Relaxed structures: Mn2SnF6

One point defect at a time was put into Mn2SnF6: F vacancy; Mn vacancy. The perfect cell has 27 atoms. Its lattice was held, and the atoms relaxed.

Mn2SnF6 (P-31m), spin-polarized, relaxed in r2SCAN+rVV10:
{"group": "P-31m", "cell": {"a": 5.567, "c": 4.932}, "sites": [["F", "6k", 0, 0.3566, 0.2248], ["Mn", "2c", "1/3", "2/3", 0], ["Sn", "1b", 0, 0, 0.5]]}

A neutral F vacancy in Mn2SnF6 (P-31m), 27-atom cell, spin-polarized, relaxed in HSE06:
26
Lattice="5.5902 0 5.0893 -2.7951 4.8413 5.0893 -2.7951 -4.8413 5.0893" pbc="T T T"
Sn 0.381 0 2.284
F 1.05 -1.729 3.92
F 1.05 1.729 3.92
F -1.807 -3.192 3.965
F -2.164 0 4.03
F 3.504 0 4.002
F -1.807 3.192 3.965
Mn 0 -3.18 5.059
Mn -2.793 -1.604 5.093
Mn 2.794 -1.612 5.119
Mn -2.793 1.604 5.093
Mn 2.794 1.612 5.119
Mn 0 3.18 5.059
F -1 -1.797 6.196
F -1 1.797 6.196
F 1.904 0 6.281
Sn 0.092 0 7.674
F 0.956 -1.651 9.071
F 0.956 1.651 9.071
F -2.078 0 9.21
F 1.844 -3.149 11.234
F 1.844 3.149 11.234
F -1.037 -1.768 11.304
F -1.037 1.768 11.304
F 1.919 0 11.41
Sn 0.039 0 12.733

A neutral F vacancy in Mn2SnF6 (P-31m), 27-atom cell, spin-polarized, relaxed in PBEsol:
26
Lattice="5.5351 0 5.0442 -2.7676 4.7936 5.0442 -2.7676 -4.7936 5.0442" pbc="T T T"
Sn 0.389 0 2.262
F -1.78 -3.148 3.939
F 0.985 -1.701 3.919
F 3.444 0 3.888
F 0.985 1.701 3.919
F -1.78 3.148 3.939
F -1.983 0 4.034
Mn -2.756 -1.586 5.04
Mn 2.745 -1.602 5.046
Mn -2.756 1.586 5.04
Mn 2.745 1.602 5.046
F -1.009 -1.867 6.21
F 1.936 0 6.21
F -1.009 1.867 6.21
Sn 0.04 0 7.572
F 0.948 -1.625 8.98
F 0.948 1.625 8.98
F -1.981 0 9.064
Mn -2.803 -1.549 10.117
Mn -2.803 1.549 10.117
F 1.824 -3.148 11.115
F 1.824 3.148 11.115
F -1.021 -1.713 11.204
F -1.021 1.713 11.204
F 1.926 0 11.264
Sn -0.003 0 12.609

A neutral F vacancy in Mn2SnF6 (P-31m), 27-atom cell, spin-polarized, relaxed in r2SCAN:
26
Lattice="5.5691 0 5.015 -2.7846 4.823 5.015 -2.7846 -4.823 5.015" pbc="T T T"
Sn 0.441 0 2.224
F -1.761 -3.148 3.85
F 0.995 -1.729 3.899
F 3.362 0 3.853
F 0.995 1.729 3.899
F -1.761 3.148 3.85
F -2.066 0 4.006
Mn -0.016 -3.233 5.034
Mn -2.772 -1.607 5.005
Mn 2.764 -1.605 5.03
Mn -2.772 1.607 5.005
Mn 2.764 1.605 5.03
Mn -0.016 3.233 5.034
F -1.055 -1.918 6.179
F 1.965 0 6.239
F -1.055 1.918 6.179
Sn 0.076 0 7.547
F 0.939 -1.595 8.935
F 0.939 1.595 8.935
F -1.992 0 9.059
F 1.852 -3.192 11.009
F 1.852 3.192 11.009
F -1.019 -1.762 11.165
F 1.91 0 11.243
F -1.019 1.762 11.165
Sn 0.045 0 12.545

A neutral F vacancy in Mn2SnF6 (P-31m), 27-atom cell, spin-polarized, relaxed in r2SCAN+rVV10:
26
Lattice="5.5673 0 4.9323 -2.7836 4.8214 4.9323 -2.7836 -4.8214 4.9323" pbc="T T T"
Sn 0.56 0 2.209
F 3.061 0 3.645
F -1.683 -3.039 3.7
F -1.683 3.039 3.7
F 0.931 -1.704 3.93
F 0.931 1.704 3.93
F -1.92 0 4.107
Mn -2.756 -1.626 4.931
Mn 2.752 -1.609 4.938
Mn -2.756 1.626 4.931
Mn 2.752 1.609 4.938
F -1.13 -2.122 6.199
F 2.065 0 6.224
F -1.13 2.122 6.199
Sn 0.081 0 7.378
F 0.94 -1.542 8.732
F 0.94 1.542 8.732
F -1.936 0 8.858
Mn -2.808 -1.535 9.902
Mn -2.808 1.535 9.902
F 1.853 -3.252 10.71
F 1.853 3.252 10.71
F -0.95 -1.665 10.967
F -0.95 1.665 10.967
F 1.79 0 11.056
Sn 0.028 0 12.377

A neutral Mn vacancy in Mn2SnF6 (P-31m), 27-atom cell, spin-polarized, relaxed in HSE06:
{"group": "C2", "cell": {"a": 11.613, "b": 9.683, "c": 7.56, "beta": 103.54}, "sites": [["F", "4c", 0.0266, 0.6387, 0.8247], ["F", "4c", 0.0305, 0.349, 0.8353], ["F", "4c", 0.0747, 0.0079, 0.8279], ["F", "4c", 0.122, 0.8001, 0.5683], ["F", "4c", 0.1436, 0.5118, 0.5517], ["F", "4c", 0.1609, 0.1609, 0.5514], ["F", "4c", 0.1715, 0.4931, 0.1195], ["F", "4c", 0.2001, 0.1745, 0.1297], ["F", "4c", 0.207, 0.8177, 0.1119], ["Mn", "2b", 0, 0.6404, 0.5], ["Mn", "4c", 0.1537, 0.1894, 0.8156], ["Mn", "4c", 0.176, 0.8356, 0.8358], ["Sn", "2a", 0, 0.4963, 0], ["Sn", "4c", 0.1712, 0.0147, 0.3407]]}

A neutral Mn vacancy in Mn2SnF6 (P-31m), 27-atom cell, spin-polarized, relaxed in PBEsol:
{"group": "C2", "cell": {"a": 11.507, "b": 9.587, "c": 7.489, "beta": 103.59}, "sites": [["F", "4c", 0.0279, 0.6447, 0.822], ["F", "4c", 0.0309, 0.3482, 0.8321], ["F", "4c", 0.0696, 0.0038, 0.8296], ["F", "4c", 0.1232, 0.8062, 0.5643], ["F", "4c", 0.1412, 0.5143, 0.5445], ["F", "4c", 0.1558, 0.1577, 0.5555], ["F", "4c", 0.1755, 0.4952, 0.1214], ["F", "4c", 0.1989, 0.1747, 0.1265], ["F", "4c", 0.2073, 0.8178, 0.1149], ["Mn", "2b", 0, 0.6431, 0.5], ["Mn", "4c", 0.153, 0.1856, 0.8203], ["Mn", "4c", 0.1761, 0.8341, 0.8367], ["Sn", "2a", 0, 0.4981, 0], ["Sn", "4c", 0.1698, 0.0088, 0.3435]]}

A neutral Mn vacancy in Mn2SnF6 (P-31m), 27-atom cell, spin-polarized, relaxed in r2SCAN:
{"group": "C2", "cell": {"a": 11.472, "b": 9.646, "c": 7.494, "beta": 102.96}, "sites": [["F", "4c", 0.0275, 0.6423, 0.8228], ["F", "4c", 0.0318, 0.3498, 0.8337], ["F", "4c", 0.0738, 0.0072, 0.834], ["F", "4c", 0.1229, 0.8, 0.5657], ["F", "4c", 0.1435, 0.5098, 0.5524], ["F", "4c", 0.1625, 0.1618, 0.5536], ["F", "4c", 0.1739, 0.4957, 0.1196], ["F", "4c", 0.1996, 0.1746, 0.1313], ["F", "4c", 0.2043, 0.8172, 0.1122], ["Mn", "2b", 0, 0.6394, 0.5], ["Mn", "4c", 0.1557, 0.1874, 0.8198], ["Mn", "4c", 0.1741, 0.8342, 0.8348], ["Sn", "2a", 0, 0.4978, 0], ["Sn", "4c", 0.1693, 0.0132, 0.3418]]}

A neutral Mn vacancy in Mn2SnF6 (P-31m), 27-atom cell, spin-polarized, relaxed in r2SCAN+rVV10:
{"group": "C2", "cell": {"a": 11.327, "b": 9.643, "c": 7.438, "beta": 102.1}, "sites": [["F", "4c", 0.0282, 0.6442, 0.822], ["F", "4c", 0.0325, 0.3514, 0.832], ["F", "4c", 0.0723, 0.0062, 0.8384], ["F", "4c", 0.1236, 0.8009, 0.5643], ["F", "4c", 0.144, 0.5093, 0.5504], ["F", "4c", 0.1603, 0.1621, 0.5538], ["F", "4c", 0.1752, 0.4972, 0.1181], ["F", "4c", 0.1981, 0.1757, 0.1316], ["F", "4c", 0.2012, 0.8147, 0.1139], ["Mn", "2b", 0, 0.6394, 0.5], ["Mn", "4c", 0.1561, 0.1862, 0.8224], ["Mn", "4c", 0.1729, 0.8332, 0.8355], ["Sn", "2a", 0, 0.4989, 0], ["Sn", "4c", 0.1674, 0.0114, 0.3432]]}
